Pd2Ni3In3 (P-62m)

Pd2Ni3In3 was derived from Pd2Au3In3 (P-62m) by replacing Au by Ni.

r2SCAN: meta-GGA DFT (VASP), gave the structure
PBEsol: plane-wave DFT (Quantum ESPRESSO), relaxed for itself
MACE-MPA-0: machine-learned potential, relaxed for itself

Computing times, on virtual CPUs of a shared Intel Xeon server
Method | k-points | One run
r2SCAN (VASP) | 6×6×11 | not given
r2SCAN (GPAW) | 6×6×11 | 6.5 min on 8 CPUs
PBEsol (Quantum ESPRESSO) | 6×6×11 | not given
MGGAC (VASP) | 6×6×11 | not given
MACE-MPA-0 | n/a | under 1 s on 1 CPU
PBEsol+DMFT (w2dynamics) | 10×8×8 | not given
One run is the wall time to compute the 8-atom cell from scratch, at fixed geometry with those k-points, plus any analysis of its bands, orbitals and charges, which differs between methods. DMFT's k-points and times are for primitive cells, which can have fewer atoms, and one run covers its bands and all the iterations of its loop.

The cell's proportions changed by 27% as it relaxed. A machine-learned potential finds that this structure, once disturbed, distorts and gains at least 49 meV per atom. The properties listed below are for a state with no moment on Ni. The density of states is a broadened average over interpolated bands, and can be 20% or more from the value at the Fermi level itself.

Property | Method and value
Formation energy (eV/atom) | r2SCAN gives −0.156, PBEsol gives −0.151, MACE-MPA-0 gives −0.137
Volume per atom (Å³) | r2SCAN gives 16.14, PBEsol gives 15.75, MACE-MPA-0 gives 16.57
Density of states at E_F (states/eV per atom) | r2SCAN gives 0.45, PBEsol gives 0.49

It has no band gap in r2SCAN, and the states at the Fermi level are mainly Ni d. Dynamical mean-field theory (PBEsol+DMFT in w2dynamics; U = 8.5 eV and J = 0.93 eV on Ni d; U = 5.1 eV and J = 0.7 eV on Pd d) describes the paramagnet at 600 K. Such results depend on U and J. The paramagnet is a Fermi liquid. It has a mass enhancement of 1.5 and no large unscreened d moment.

At 0 K, MACE-MPA-0 finds it unstable against strain.

The crystal is hexagonal (P-62m). Its primitive cell in POSCAR format:
Pd2Ni3In3
1.0
6.3707 0 0
-3.1853 5.5172 0
0 0 3.6746
Pd In Ni
2 3 3
Direct
0.3333 0.6667 0
0.6667 0.3333 0
0.6567 0 0.5
0.3433 0.3433 0.5
0 0.6567 0.5
0.218 0 0
0.782 0.782 0
0 0.218 0